Tetragonal CaNiSnGe2 from first principles

CaNiSnGe2 was built from SrNiSnGe2 (I4mm) by replacing Sr by Ca.

Method
VASP relaxed the cell in r2SCAN, with PBE PAW potentials (Ca_sv, Ni, Ge_d, Sn_d), a 500 eV cutoff, Gaussian smearing of 0.1 eV. A copy was also relaxed with PBEsol (VASP) and the machine-learned potential PET-OMat-S.

Computing times, on virtual CPUs of a shared Intel Xeon server
Method | k-points | One run
r2SCAN (VASP) | 8×8×8 | not given
r2SCAN (GPAW) | 8×8×8 | 3.8 min on 6 CPUs
PBEsol (VASP) | 8×8×8 | not given
SCAN (VASP) | 8×8×8 | not given
TM (VASP) | 8×8×8 | not given
PET-OMat-S | n/a | under 1 s on 1 CPU
PBEsol+DMFT (w2dynamics) | 10×10×10 | not given
One run is the wall time to compute the 5-atom cell from scratch, at fixed geometry with those k-points, plus any analysis of its bands, orbitals and charges, which differs between methods. DMFT's k-points and times are for primitive cells, which can have fewer atoms, and one run covers its bands and all the iterations of its loop.

The properties listed below are for a state with no moment on Ni. The density of states is a broadened average over interpolated bands, and can be 20% or more from the value at the Fermi level itself.

Structure
The crystal is tetragonal (I4mm). Its primitive cell in extended XYZ format, in Å:
5
Lattice="0 -4.4247 0 -4.4247 0 0 2.2123 -2.2123 -5.1129" pbc="T T T"
Ni -2.212 -2.212 -1.583
Ge -2.212 -4.425 -2.458
Ge 0 -2.212 -2.458
Ca -2.212 -2.212 -5.087
Sn 0 -4.425 -4.221

Properties
Property | Method and value
Formation energy (eV/atom) | r2SCAN gives −0.374, PBEsol gives −0.436, PET-OMat-S gives −0.383
Volume per atom (Å³) | r2SCAN gives 20.02, PBEsol gives 19.68, PET-OMat-S gives 20.52
Bulk modulus (GPa) | PET-OMat-S gives 71
Density of states within 0.4 eV of E_F (states/eV per atom) | r2SCAN gives 0.33, PBEsol gives 0.35

It has no band gap in r2SCAN. Dynamical mean-field theory (PBEsol+DMFT in w2dynamics; U = 8.5 eV and J = 0.93 eV on Ni d) describes the paramagnet at 600 K. Such results depend on U and J. The paramagnet is a Fermi liquid. It has a mass enhancement of 1.1 and no large unscreened d moment.

Stability
At 0 K, PET-OMat-S finds no imaginary vibration in a supercell of 40 atoms.